Relaxed structures: Li4Ti2SiGeO10

In Li4Ti2SiGeO10, every Ge atom was replaced by Sn or Pb. Each began in the structure of Li4Ti2SiGeO10, and the atoms and the lattice relaxed within its symmetry.

Li4Ti2PbSiO10 (P-4m2), held on the lattice of Li4Ti2SiGeO10, relaxed in PBEsol (VASP):
{"group": "P-4m2", "cell": {"a": 6.517, "c": 4.409}, "sites": [["Li", "4i", 0.2677, 0.2677, 0.5], ["O", "2g", 0, 0.5, 0.7391], ["O", "4j", 0, 0.2345, 0.2999], ["O", "4k", 0.299, 0.5, 0.2206], ["Pb", "1a", 0, 0, 0], ["Si", "1b", 0.5, 0.5, 0], ["Ti", "2g", 0, 0.5, 0.1283]]}
